Orthorhombic Cd3PbSe2Te2 from first principles

Cd3PbSe2Te2 was modelled from Pb2SeTe (Pmm2) by replacing 75% of the Pb by Sn in an ordered pattern, then replacing Sn by Cd.

The geometry is from r2SCAN (our DFT code, 500 eV cutoff) under symmetry constraints. Single-point runs followed with the hybrid HSE06 (VASP). Values from PBEsol (our DFT code) and the machine-learned potential PET-OMat-S follow a separate relaxation.

Computing times, on virtual CPUs of a shared Intel Xeon server
Method | k-points | One run
r2SCAN (our DFT code) | 4×4×4 | 3.1 min on 1 CPU
r2SCAN (GPAW) | 4×4×4 | not given
PBEsol (our DFT code) | 4×4×4 | 1.8 min on 1 CPU
v2-sregTM (VASP) | 4×4×4 | not given
SCAN (VASP) | 4×4×4 | not given
HSE06 (VASP) | 3×3×3 | not given
HISS (our DFT code) | 3×3×3 | 2.1 min on 2 CPUs
PET-OMat-S | n/a | 1.1 s on 1 CPU
One run is the wall time to compute the 8-atom cell from scratch, at fixed geometry with those k-points, plus any analysis of its bands, orbitals and charges, which differs between methods. Semilocal runs correct the energies, forces and stresses of HSE06 (VASP) and HISS (our DFT code) for a coarse k-mesh, and a single run's time leaves them out.

The cell's proportions changed by 77% as it relaxed. Spin-orbit coupling is left out of the properties listed below, though the crystal holds Pb and Te. The HSE06 k-mesh is coarse, which can put its gap about 0.1 eV off.

The crystal is orthorhombic (Fmm2). Its primitive cell in fractional coordinates:
a, b, c = 7.669, 7.669, 6.636 Å; α, β, γ = 66.94°, 113.06°, 71.21°
Se 0.6147 0.0624 0.0523
Se 0.0624 0.6147 0.9477
Te 0.3316 0.8176 0.5
Te 0.8176 0.3316 0.5
Cd 0.9546 0.9546 0
Cd 0.4546 0.4546 0
Cd 0.7208 0.7208 0.5
Pb 0.2366 0.2366 0.5

Cd has 2 Se at 2.64 to 2.67 and 2 Te at 2.83 to 2.88 Å.

At 0 K, PET-OMat-S finds no imaginary vibration in a supercell of 64 atoms.

Property | r2SCAN | HSE06 | PBEsol | PET-OMat-S
Band gap (eV) | 1.41 | 1.77 | 1.06 | n/a
Formation energy (eV/atom) | −0.564 | n/a | −0.380 | −0.464
Volume per atom (Å³) | 34.17 | n/a | 33.22 | 35.50
Bulk modulus (GPa) | n/a | n/a | n/a | 33
Harmonic-mean electron mass (m_e) | 0.275 | 0.269 | 0.272 | n/a
Harmonic-mean hole mass (m_e) | 0.78 | 0.74 | 0.73 | n/a

In r2SCAN the gap is indirect; the valence edge is mainly Se p and Te p.